Relaxed structures: CaPd4Au8

One point defect at a time was put into CaPd4Au8: Ca-on-Pd antisite; Au vacancy (10-fold site); Au interstitial. The perfect cell has 26 atoms. Its lattice was held, and the atoms relaxed.

CaPd4Au8 (C2/m), relaxed in r2SCAN:
{"group": "C2/m", "cell": {"a": 10.761, "b": 9.2, "c": 5.581, "beta": 121.24}, "sites": [["Au", "4g", 0, 0.3371, 0], ["Au", "4h", 0, 0.22, 0.5], ["Au", "4i", 0.1628, 0.5, 0.6624], ["Au", "4i", 0.2205, 0, 0.7211], ["Ca", "2a", 0, 0, 0], ["Pd", "4e", 0.25, 0.25, 0], ["Pd", "4f", 0.25, 0.25, 0.5]]}

CaPd4Au8 (C2/m), relaxed in PBEsol:
{"group": "C2/m", "cell": {"a": 10.662, "b": 9.15, "c": 5.473, "beta": 120.88}, "sites": [["Au", "4g", 0, 0.3407, 0], ["Au", "4h", 0, 0.2194, 0.5], ["Au", "4i", 0.1592, 0.5, 0.6599], ["Au", "4i", 0.2199, 0, 0.7194], ["Ca", "2a", 0, 0, 0], ["Pd", "4e", 0.25, 0.25, 0], ["Pd", "4f", 0.25, 0.25, 0.5]]}

A neutral Ca-on-Pd antisite in CaPd4Au8 (C2/m), 26-atom cell, relaxed in r2SCAN:
26
Lattice="-4.6001 4.6001 -2.7905 -4.6001 -4.6001 -2.7905 -4.6001 4.6001 8.3715" pbc="T T T"
Au -7.164 -0.033 -2.673
Au -9.174 1.919 -2.615
Au -4.59 1.374 -2.507
Pd -6.691 -2.343 -1.412
Ca -2.3 -2.3 -1.395
Pd -2.3 2.3 -1.395
Pd -6.865 2.325 -1.337
Au -6.049 -0.012 0.028
Ca 0 0 0
Au -4.548 2.644 0.104
Au -9.24 3.116 0.051
Au -6.627 4.598 0.053
Au -3.155 0.045 0.153
Pd -6.9 2.3 1.395
Au -10.645 4.556 2.638
Au -7.173 0.002 2.737
Au -4.56 1.484 2.739
Au -9.252 1.956 2.686
Au -7.752 4.612 2.762
Ca -4.6 4.6 2.79
Pd -6.936 2.275 4.128
Pd -2.3 2.3 4.186
Pd -7.109 6.943 4.203
Au -9.21 3.226 5.297
Au -4.627 2.681 5.406
Au -6.636 4.633 5.463

A neutral Ca-on-Pd antisite in CaPd4Au8 (C2/m), 26-atom cell, relaxed in PBEsol:
26
Lattice="-4.575 4.575 -2.7363 -4.575 -4.575 -2.7363 -4.575 4.575 8.2089" pbc="T T T"
Au -7.136 -0.028 -2.643
Au -9.134 1.932 -2.599
Au -4.56 1.359 -2.489
Pd -6.701 -2.324 -1.383
Ca -2.288 -2.288 -1.368
Pd -2.288 2.288 -1.368
Pd -6.835 2.31 -1.325
Au -6.008 -0.007 0.018
Ca 0 0 0
Au -9.181 3.127 0.039
Au -6.584 4.574 0.044
Au -3.176 0.046 0.134
Au -4.536 2.633 0.083
Pd -6.863 2.288 1.368
Au -10.549 4.529 2.602
Au -7.141 0.001 2.693
Au -4.544 1.448 2.697
Au -9.189 1.942 2.653
Au -7.717 4.582 2.718
Ca -4.575 4.575 2.736
Pd -6.89 2.265 4.061
Pd -2.288 2.288 4.104
Pd -7.024 6.899 4.119
Au -9.165 3.216 5.226
Au -4.591 2.643 5.335
Au -6.589 4.603 5.379

A neutral Au vacancy (10-fold site) in CaPd4Au8 (C2/m), 26-atom cell, relaxed in r2SCAN:
25
Lattice="-4.6001 4.6001 -2.7905 -4.6001 -4.6001 -2.7905 -4.6001 4.6001 8.3715" pbc="T T T"
Au -7.146 0 -2.886
Au -9.215 2.009 -2.847
Pd -6.942 2.296 -1.416
Au -3.154 0 -0.067
Au -4.615 2.591 -0.057
Ca -9.19 0 0.006
Au -6.116 0 -0.037
Ca -0.048 0 -0.014
Au -9.203 3.09 0.046
Au -6.67 4.6 0.003
Pd -6.877 -2.272 1.408
Pd -6.877 2.272 1.408
Pd -2.341 2.304 1.375
Au -4.603 1.51 2.837
Au -9.166 2.069 2.839
Au -10.715 4.6 2.789
Au -7.658 4.6 2.834
Au -7.192 0 2.888
Pd -6.856 2.403 4.233
Pd -6.856 6.797 4.233
Au -4.566 2.531 5.629
Au -9.194 3.123 5.569
Au -9.194 6.077 5.569
Pd -6.893 2.402 6.942
Pd -6.893 6.798 6.942

A neutral Au vacancy (10-fold site) in CaPd4Au8 (C2/m), 26-atom cell, relaxed in PBEsol:
25
Lattice="-4.575 4.575 -2.7363 -4.575 -4.575 -2.7363 -4.575 4.575 8.2089" pbc="T T T"
Au -7.11 0 -2.831
Au -9.16 1.997 -2.786
Pd -6.896 2.281 -1.386
Au -6.058 0 -0.027
Au -3.176 0 -0.048
Ca -0.053 0 -0.009
Au -4.585 2.578 -0.05
Au -9.151 3.107 0.037
Au -6.622 4.575 0
Pd -2.321 2.294 1.35
Pd -6.843 -2.265 1.38
Pd -6.843 2.265 1.38
Au -10.621 4.575 2.733
Ca -4.578 4.575 2.736
Au -7.146 0 2.829
Au -4.576 1.468 2.773
Au -9.115 2.045 2.781
Au -7.677 4.575 2.775
Pd -6.816 2.397 4.146
Pd -6.816 6.753 4.146
Au -4.54 2.53 5.518
Au -9.142 3.137 5.461
Au -9.142 6.013 5.461
Pd -6.851 2.398 6.811
Pd -6.851 6.752 6.811

A neutral Au interstitial in CaPd4Au8 (C2/m), 26-atom cell, relaxed in r2SCAN:
27
Lattice="-4.6001 4.6001 -2.7905 -4.6001 -4.6001 -2.7905 -4.6001 4.6001 8.3715" pbc="T T T"
Pd -6.71 -2.36 -4.037
Pd -6.71 2.36 -4.037
Au -9.003 1.504 -2.858
Au -6.674 0 -2.598
Pd -6.636 -2.319 -1.373
Pd -6.636 2.319 -1.373
Au -9.142 2.94 -0.577
Ca -0.165 0 -0.05
Au -4.403 3.096 -0.068
Au -3.139 0 0.016
Au -6.717 4.6 0.002
Au -5.94 0 0.131
Ca -8.86 0 0.154
Pd -6.992 2.329 1.343
Pd -11.066 2.369 1.469
Au -9.121 4.6 1.478
Au -4.542 1.66 2.213
Au -7.077 0 2.814
Au -8.939 2.092 3.127
Au -11.159 4.6 3.094
Au -7.107 4.6 3.121
Au -8.939 7.108 3.127
Pd -2.392 2.271 4.133
Pd -6.466 2.231 4.259
Au -8.886 3.116 5.743
Au -6.296 4.6 5.697
Au -8.886 6.084 5.743

A neutral Au interstitial in CaPd4Au8 (C2/m), 26-atom cell, relaxed in PBEsol:
27
Lattice="-4.575 4.575 -2.7363 -4.575 -4.575 -2.7363 -4.575 4.575 8.2089" pbc="T T T"
Pd -6.67 -2.34 -3.969
Pd -6.67 2.34 -3.969
Au -8.954 1.493 -2.801
Au -6.643 0 -2.554
Pd -6.6 -2.308 -1.348
Pd -6.6 2.308 -1.348
Au -9.075 2.962 -0.56
Au -4.379 3.082 -0.064
Au -3.144 0 -0.005
Ca -0.222 0 -0.038
Au -6.69 4.575 0.015
Ca -8.779 0 0.137
Au -5.893 0 0.131
Pd -6.929 2.308 1.324
Pd -11 2.343 1.433
Au -9.096 4.575 1.508
Au -4.5 1.613 2.177
Au -7.044 0 2.782
Au -11.2 4.575 3.001
Au -7.012 4.575 3.014
Au -8.884 2.092 3.066
Au -8.884 7.058 3.066
Pd -2.354 2.267 4.061
Pd -6.425 2.232 4.169
Au -8.837 3.126 5.645
Au -6.254 4.575 5.582
Au -8.837 6.024 5.645
